Relaxed structures: CaWO4

In CaWO4, one Ca atom in 8 was replaced by Sc or Bi. All runs used one cell of 48 atoms, in which the atoms and the lattice relaxed.

CaWO4 (I41/a), relaxed in r2SCAN+rVV10:
{"group": "I4_1/a", "origin": 2, "cell": {"a": 5.217, "c": 11.261}, "sites": [["Ca", "4b", 0, 0.25, 0.625], ["O", "16f", 0.1559, 0.0086, 0.2116], ["W", "4a", 0, 0.25, 0.125]]}

Sc substituting for Ca in CaWO4 (I41/a), 1 in 8, spin-polarized, relaxed in r2SCAN:
{"group": "I-4", "cell": {"a": 7.347, "c": 22.467}, "sites": [["Ca", "2a", 0, 0, 0], ["Ca", "2b", 0, 0, 0.5], ["Ca", "2c", 0, 0.5, 0.25], ["Ca", "8g", 0.2492, 0.2494, 0.8731], ["O", "8g", 0.0294, 0.7997, 0.2057], ["O", "8g", 0.0385, 0.7794, 0.7121], ["O", "8g", 0.0425, 0.6931, 0.8296], ["O", "8g", 0.0468, 0.7235, 0.3282], ["O", "8g", 0.047, 0.3005, 0.9572], ["O", "8g", 0.0475, 0.3017, 0.4566], ["O", "8g", 0.0522, 0.208, 0.5839], ["O", "8g", 0.0585, 0.2068, 0.0848], ["Sc", "2d", 0, 0.5, 0.75], ["W", "4e", 0, 0, 0.2513], ["W", "4f", 0, 0.5, 0.0001], ["W", "8g", 0.2453, 0.253, 0.6295]]}

Sc substituting for Ca in CaWO4 (I41/a), 1 in 8, spin-polarized, relaxed in PBEsol:
{"group": "I-4", "cell": {"a": 7.321, "c": 22.281}, "sites": [["Ca", "2a", 0, 0, 0], ["Ca", "2b", 0, 0, 0.5], ["Ca", "2c", 0, 0.5, 0.25], ["Ca", "8g", 0.2492, 0.2498, 0.8733], ["O", "8g", 0.0261, 0.7996, 0.205], ["O", "8g", 0.0368, 0.7784, 0.7114], ["O", "8g", 0.0402, 0.6932, 0.8289], ["O", "8g", 0.0447, 0.7262, 0.3272], ["O", "8g", 0.0468, 0.2991, 0.9568], ["O", "8g", 0.0473, 0.3006, 0.4562], ["O", "8g", 0.0517, 0.2089, 0.5836], ["O", "8g", 0.0578, 0.2081, 0.0845], ["Sc", "2d", 0, 0.5, 0.75], ["W", "4e", 0, 0, 0.2518], ["W", "4f", 0, 0.5, 0.0001], ["W", "8g", 0.2455, 0.2532, 0.6301]]}

Sc substituting for Ca in CaWO4 (I41/a), 1 in 8, spin-polarized, relaxed in r2SCAN+rVV10:
{"group": "I-4", "cell": {"a": 7.316, "c": 22.301}, "sites": [["Ca", "2a", 0, 0, 0], ["Ca", "2b", 0, 0, 0.5], ["Ca", "2c", 0, 0.5, 0.25], ["Ca", "8g", 0.2494, 0.2494, 0.8733], ["O", "8g", 0.0274, 0.7991, 0.2052], ["O", "8g", 0.0376, 0.7783, 0.7117], ["O", "8g", 0.0411, 0.6938, 0.8295], ["O", "8g", 0.0456, 0.7254, 0.3278], ["O", "8g", 0.0462, 0.2995, 0.9569], ["O", "8g", 0.0466, 0.3007, 0.4563], ["O", "8g", 0.0516, 0.209, 0.5836], ["O", "8g", 0.0575, 0.2083, 0.0844], ["Sc", "2d", 0, 0.5, 0.75], ["W", "4e", 0, 0, 0.2515], ["W", "4f", 0, 0.5, 0.0001], ["W", "8g", 0.2455, 0.2531, 0.6296]]}

Bi substituting for Ca in CaWO4 (I41/a), 1 in 8, spin-polarized, relaxed in r2SCAN:
{"group": "I-4", "cell": {"a": 7.431, "c": 22.714}, "sites": [["Bi", "2d", 0, 0.5, 0.75], ["Ca", "2a", 0, 0, 0], ["Ca", "2b", 0, 0, 0.5], ["Ca", "2c", 0, 0.5, 0.25], ["Ca", "8g", 0.2478, 0.2522, 0.3747], ["O", "8g", 0.0425, 0.3029, 0.4573], ["O", "8g", 0.0426, 0.3026, 0.9567], ["O", "8g", 0.0444, 0.7975, 0.7077], ["O", "8g", 0.045, 0.7978, 0.2081], ["O", "8g", 0.0512, 0.7081, 0.8331], ["O", "8g", 0.0516, 0.2062, 0.5816], ["O", "8g", 0.0517, 0.2072, 0.0814], ["O", "8g", 0.053, 0.7078, 0.3332], ["W", "4e", 0, 0, 0.2494], ["W", "4f", 0, 0.5, 0.5004], ["W", "8g", 0.2494, 0.7499, 0.3762]]}

Bi substituting for Ca in CaWO4 (I41/a), 1 in 8, spin-polarized, relaxed in PBEsol:
{"group": "I-4", "cell": {"a": 7.405, "c": 22.535}, "sites": [["Bi", "2d", 0, 0.5, 0.75], ["Ca", "2a", 0, 0, 0], ["Ca", "2b", 0, 0, 0.5], ["Ca", "2c", 0, 0.5, 0.25], ["Ca", "8g", 0.2478, 0.2521, 0.3749], ["O", "8g", 0.04, 0.3015, 0.4567], ["O", "8g", 0.0403, 0.3013, 0.9561], ["O", "8g", 0.0444, 0.798, 0.707], ["O", "8g", 0.0453, 0.7974, 0.2076], ["O", "8g", 0.0491, 0.2081, 0.0807], ["O", "8g", 0.0492, 0.207, 0.5809], ["O", "8g", 0.051, 0.7094, 0.8328], ["O", "8g", 0.0525, 0.7081, 0.3329], ["W", "4e", 0, 0, 0.2494], ["W", "4f", 0, 0.5, 0.5004], ["W", "8g", 0.2492, 0.7497, 0.3769]]}

Bi substituting for Ca in CaWO4 (I41/a), 1 in 8, spin-polarized, relaxed in r2SCAN+rVV10:
{"group": "I-4", "cell": {"a": 7.396, "c": 22.55}, "sites": [["Bi", "2d", 0, 0.5, 0.75], ["Ca", "2a", 0, 0, 0], ["Ca", "2b", 0, 0, 0.5], ["Ca", "2c", 0, 0.5, 0.25], ["Ca", "8g", 0.2478, 0.252, 0.3747], ["O", "8g", 0.041, 0.3016, 0.457], ["O", "8g", 0.0412, 0.3015, 0.9563], ["O", "8g", 0.0435, 0.7967, 0.7074], ["O", "8g", 0.0444, 0.7964, 0.2077], ["O", "8g", 0.0502, 0.2084, 0.081], ["O", "8g", 0.0503, 0.2073, 0.5813], ["O", "8g", 0.0505, 0.7098, 0.8328], ["O", "8g", 0.052, 0.7086, 0.3329], ["W", "4e", 0, 0, 0.2492], ["W", "4f", 0, 0.5, 0.5004], ["W", "8g", 0.2492, 0.7496, 0.3763]]}
